Relaxed structures: HfMoPt8

A uniaxial stress strained HfMoPt8 along [001]. Positive strain is tensile. Indices refer to the conventional cell of the ordered crystal (P-1). On the tetragonal axes of the simpler crystal in which Mo and Hf aren't told apart, [001] is of the type <113>. The atoms and the rest of the lattice relaxed, so that the only stress is the imposed one.

HfMoPt8 (P-1), -2.4% uniaxial strain along [001], relaxed in PBEsol (VASP):
{"group": "P-1", "cell": {"a": 4.86, "b": 4.872, "c": 7.186, "alpha": 108.1, "beta": 103.11, "gamma": 99.64}, "sites": [["Hf", "1a", 0, 0, 0], ["Mo", "1f", 0.5, 0, 0.5], ["Pt", "2i", 0.0931, 0.1968, 0.6968], ["Pt", "2i", 0.2103, 0.4048, 0.4021], ["Pt", "2i", 0.3061, 0.6058, 0.1037], ["Pt", "2i", 0.3962, 0.8047, 0.7977]]}

HfMoPt8 (P-1), -1.2% uniaxial strain along [001], relaxed in PBEsol (VASP):
{"group": "P-1", "cell": {"a": 4.849, "b": 4.851, "c": 7.274, "alpha": 108.47, "beta": 103.04, "gamma": 99.57}, "sites": [["Hf", "1a", 0, 0, 0], ["Mo", "1f", 0.5, 0, 0.5], ["Pt", "2i", 0.0933, 0.1967, 0.6967], ["Pt", "2i", 0.2101, 0.4046, 0.4021], ["Pt", "2i", 0.306, 0.6058, 0.1042], ["Pt", "2i", 0.3963, 0.8041, 0.7977]]}

HfMoPt8 (P-1), +1.2% uniaxial strain along [001], relaxed in PBEsol (VASP):
{"group": "P-1", "cell": {"a": 4.818, "b": 4.827, "c": 7.391, "alpha": 108.74, "beta": 102.35, "gamma": 99.23}, "sites": [["Hf", "1a", 0, 0, 0], ["Mo", "1f", 0.5, 0, 0.5], ["Pt", "2i", 0.002, 0.8074, 0.5978], ["Pt", "2i", 0.0061, 0.5993, 0.2027], ["Pt", "2i", 0.4993, 0.7989, 0.1049], ["Pt", "2i", 0.4998, 0.6028, 0.6963]]}

HfMoPt8 (P-1), +2.4% uniaxial strain along [001], relaxed in PBEsol (VASP):
{"group": "P-1", "cell": {"a": 4.805, "b": 4.816, "c": 7.413, "alpha": 108.56, "beta": 101.69, "gamma": 98.99}, "sites": [["Hf", "1a", 0, 0, 0], ["Mo", "1f", 0.5, 0, 0.5], ["Pt", "2i", 0.0017, 0.807, 0.5976], ["Pt", "2i", 0.0062, 0.5998, 0.2029], ["Pt", "2i", 0.4996, 0.6025, 0.6962], ["Pt", "2i", 0.4999, 0.7992, 0.1052]]}

HfMoPt8 (P-1), +2.4% uniaxial strain along [001], other dimensions held, relaxed in PBEsol (VASP):
{"group": "P-1", "cell": {"a": 4.844, "b": 4.846, "c": 7.439, "alpha": 102.28, "beta": 108.29, "gamma": 99.19}, "sites": [["Hf", "1a", 0, 0, 0], ["Mo", "1g", 0, 0.5, 0.5], ["Pt", "2i", 0.1922, 0.9979, 0.4022], ["Pt", "2i", 0.2006, 0.5005, 0.8945], ["Pt", "2i", 0.3975, 0.5003, 0.304], ["Pt", "2i", 0.4005, 0.9935, 0.7971]]}
